Relaxed structures: TiAu2

Superlattices of TiAu2 and TiCu2 were built with (0001) interfaces. Each has n planes of Au and then n of Cu, and n was varied. Each stands free: its atoms and lattice relaxed, so the two kinds of layer share one in-plane lattice. The two pure crystals are given unstrained, in the same structure.

TiAu2 (P6/mmm), relaxed in r2SCAN (VASP):
{"group": "P6/mmm", "cell": {"a": 4.63, "c": 2.746}, "sites": [["Au", "2d", "1/3", "2/3", 0.5], ["Ti", "1a", 0, 0, 0]]}

TiAu2 (P6/mmm), relaxed in PBEsol (VASP):
{"group": "P6/mmm", "cell": {"a": 4.589, "c": 2.721}, "sites": [["Au", "2d", "1/3", "2/3", 0.5], ["Ti", "1a", 0, 0, 0]]}

TiAu2 (P6/mmm), relaxed in SCAN+rVV10 (VASP):
{"group": "P6/mmm", "cell": {"a": 4.562, "c": 2.711}, "sites": [["Au", "2d", "1/3", "2/3", 0.5], ["Ti", "1a", 0, 0, 0]]}

TiCuAu (P6/mmm), 1 + 1 superlattice, relaxed in PBEsol (VASP):
{"group": "P6/mmm", "cell": {"a": 4.474, "c": 5.166}, "sites": [["Au", "2d", "1/3", "2/3", 0.5], ["Cu", "2c", "1/3", "2/3", 0], ["Ti", "2e", 0, 0, 0.2484]]}

TiCuAu (P6/mmm), 1 + 1 superlattice, relaxed in SCAN+rVV10 (VASP):
{"group": "P6/mmm", "cell": {"a": 4.455, "c": 5.167}, "sites": [["Au", "2d", "1/3", "2/3", 0.5], ["Cu", "2c", "1/3", "2/3", 0], ["Ti", "2e", 0, 0, 0.2517]]}

TiCuAu (P6/mmm), 2 + 2 superlattice, relaxed in r2SCAN (VASP):
{"group": "P6/mmm", "cell": {"a": 4.502, "c": 10.434}, "sites": [["Au", "4h", "1/3", "2/3", 0.3641], ["Cu", "4h", "1/3", "2/3", 0.1149], ["Ti", "1a", 0, 0, 0], ["Ti", "1b", 0, 0, 0.5], ["Ti", "2e", 0, 0, 0.2425]]}

TiCuAu (P6/mmm), 2 + 2 superlattice, relaxed in PBEsol (VASP):
{"group": "P6/mmm", "cell": {"a": 4.467, "c": 10.356}, "sites": [["Au", "4h", "1/3", "2/3", 0.3647], ["Cu", "4h", "1/3", "2/3", 0.1154], ["Ti", "1a", 0, 0, 0], ["Ti", "1b", 0, 0, 0.5], ["Ti", "2e", 0, 0, 0.2421]]}

TiCuAu (P6/mmm), 2 + 2 superlattice, relaxed in SCAN+rVV10 (VASP):
{"group": "P6/mmm", "cell": {"a": 4.445, "c": 10.361}, "sites": [["Au", "4h", "1/3", "2/3", 0.364], ["Cu", "4h", "1/3", "2/3", 0.1139], ["Ti", "1a", 0, 0, 0], ["Ti", "1b", 0, 0, 0.5], ["Ti", "2e", 0, 0, 0.2445]]}

TiCu2 (P6/mmm), relaxed in PBEsol (VASP):
{"group": "P6/mmm", "cell": {"a": 4.201, "c": 2.509}, "sites": [["Cu", "2d", "1/3", "2/3", 0.5], ["Ti", "1a", 0, 0, 0]]}
